Relaxed structures: Sc4CuTe

The amount of P in Sc4CuTe was varied, by putting it in place of one Te atom in cells of 48 and 24 atoms. In each cell the atoms and the lattice relaxed.

P substituting for Te in Sc4CuTe (P21/m), 12.5% P, relaxed in r2SCAN:
48
Lattice="-2.9907 6.0141 -7.5435 2.9907 6.0141 7.5435 8.4462 0 -7.5199" pbc="T T T"
Cu 5.549 4.546 -11.914
Sc 3.387 4.484 -10.461
Sc 6.361 3.034 -9.806
Sc 6.38 6.007 -9.824
Sc 6.38 9.028 -9.824
Sc 0.697 6.048 -9.676
Sc 3.419 7.518 -8.098
Te 4.582 4.495 -7.827
Te 6.594 1.504 -7.238
P 0.789 7.518 -7.226
Te 6.528 7.518 -7.227
Sc 7.544 4.513 -6.819
Sc 1.805 4.616 -6.828
Sc 7.544 10.522 -6.819
Sc 4.78 6.025 -5.258
Sc -0.83 6.072 -5.345
Sc 4.78 9.011 -5.258
Sc 4.832 2.976 -5.216
Sc 2.043 7.518 -4.83
Sc 7.839 1.504 -4.661
Sc 7.768 7.518 -4.597
Cu 2.814 4.445 -4.368
Cu 8.54 4.475 -4.371
Cu 2.814 10.59 -4.368
Cu 5.75 1.504 -3.101
Cu 0.022 7.518 -3.148
Cu 5.622 7.518 -3.136
Sc 0.657 4.494 -2.946
Sc 6.377 4.537 -2.918
Sc 0.657 10.541 -2.946
Sc 3.587 5.994 -2.302
Sc 9.351 5.987 -2.262
Sc 3.587 9.041 -2.302
Sc 3.687 2.973 -2.132
Sc 0.987 1.504 -0.661
Sc 0.867 7.518 -0.655
Sc 6.606 7.518 -0.687
Te 1.855 4.514 -0.311
Te 7.573 4.526 -0.283
Te 1.855 10.521 -0.311
Te 3.852 7.518 0.31
Sc 4.796 4.405 0.716
Sc 2.161 2.949 2.198
Sc 2.063 6.023 2.275
Sc 7.822 6.046 2.328
Sc 2.063 9.013 2.275
Sc 5.063 7.518 2.98
Cu 2.914 7.518 4.4

P substituting for Te in Sc4CuTe (P21/m), 12.5% P, relaxed in PBEsol:
48
Lattice="-2.9114 5.9179 -7.5132 2.9114 5.9179 7.5132 8.2973 0 -7.5195" pbc="T T T"
Cu 5.426 4.467 -11.915
Sc 3.325 4.402 -10.397
Sc 6.236 2.98 -9.798
Sc 6.257 5.917 -9.819
Sc 6.257 8.878 -9.819
Sc 0.69 5.955 -9.655
Sc 3.387 7.397 -8.058
Te 4.515 4.429 -7.801
Te 6.481 1.479 -7.245
P 0.787 7.397 -7.221
Te 6.408 7.397 -7.237
Sc 7.401 4.442 -6.856
Sc 1.776 4.552 -6.854
Sc 7.401 10.352 -6.856
Sc -0.774 5.969 -5.323
Sc 4.773 2.932 -5.206
Sc 4.719 5.924 -5.246
Sc 4.719 8.871 -5.246
Sc 2.032 7.397 -4.856
Sc 7.717 1.479 -4.698
Sc 7.642 7.397 -4.645
Cu 2.727 4.38 -4.39
Cu 8.338 4.41 -4.402
Cu 2.727 10.415 -4.39
Cu 5.685 1.479 -3.09
Cu 0.069 7.397 -3.123
Cu 5.562 7.397 -3.113
Sc 0.634 4.418 -2.9
Sc 6.237 4.474 -2.883
Sc 0.634 10.377 -2.9
Sc 3.495 5.905 -2.31
Sc 9.147 5.897 -2.284
Sc 3.495 8.89 -2.31
Sc 3.602 2.922 -2.142
Sc 6.485 7.397 -0.659
Sc 0.985 1.479 -0.615
Sc 0.859 7.397 -0.623
Te 1.821 4.445 -0.301
Te 7.426 4.447 -0.287
Te 1.821 10.35 -0.301
Te 3.768 7.397 0.288
Sc 4.687 4.325 0.659
Sc 2.137 2.908 2.19
Sc 2.034 5.922 2.27
Sc 7.685 5.945 2.307
Sc 2.034 8.873 2.27
Sc 4.975 7.397 2.916
Cu 2.891 7.397 4.411

P substituting for Te in Sc4CuTe (P21/m), 25% P, relaxed in r2SCAN:
24
Lattice="-2.9723 0 -7.5135 5.6776 5.9879 0.0139 5.6776 -5.9879 0.0139" pbc="T T T"
P 0.773 1.497 -7.2
Te 6.508 1.497 -7.215
Sc 1.776 -1.386 -6.821
Sc 1.776 4.38 -6.821
Sc 4.852 -3.055 -5.299
Sc -0.825 0.061 -5.313
Sc 4.769 0.013 -5.202
Sc 4.769 2.981 -5.202
Sc 2.037 1.497 -4.787
Sc 7.764 1.497 -4.642
Cu 2.792 -1.494 -4.369
Cu 2.792 4.488 -4.369
Cu 5.715 -4.491 -3.087
Cu 5.688 1.497 -3.087
Sc 0.648 -1.505 -2.919
Sc 6.326 -1.489 -2.905
Sc 3.618 -2.969 -2.292
Sc 9.296 -0.025 -2.278
Sc 3.597 0.038 -2.155
Sc 3.597 2.956 -2.155
Sc 6.633 -4.491 -0.583
Sc 6.358 1.497 -0.548
Te 1.829 -1.509 -0.297
Te 7.506 -1.485 -0.283

P substituting for Te in Sc4CuTe (P21/m), 25% P, relaxed in PBEsol:
24
Lattice="-2.9002 0 -7.4778 5.572 5.8949 0.0011 5.572 -5.8949 0.0011" pbc="T T T"
P 0.771 1.474 -7.184
Te 6.396 1.474 -7.212
Sc 1.746 -1.365 -6.832
Sc 1.746 4.312 -6.832
Sc 4.796 -3 -5.292
Sc -0.776 0.053 -5.293
Sc 4.71 0.01 -5.183
Sc 4.71 2.937 -5.183
Sc 2.024 1.474 -4.8
Sc 7.653 1.474 -4.674
Cu 2.715 -1.473 -4.379
Cu 2.715 4.42 -4.379
Cu 5.641 -4.421 -3.074
Cu 5.638 1.474 -3.068
Sc 0.626 -1.472 -2.877
Sc 6.198 -1.475 -2.876
Sc 3.531 -2.929 -2.297
Sc 9.103 -0.019 -2.296
Sc 3.523 0.042 -2.153
Sc 3.523 2.905 -2.153
Sc 6.522 -4.421 -0.569
Sc 6.258 1.474 -0.53
Te 1.793 -1.496 -0.288
Te 7.365 -1.451 -0.287
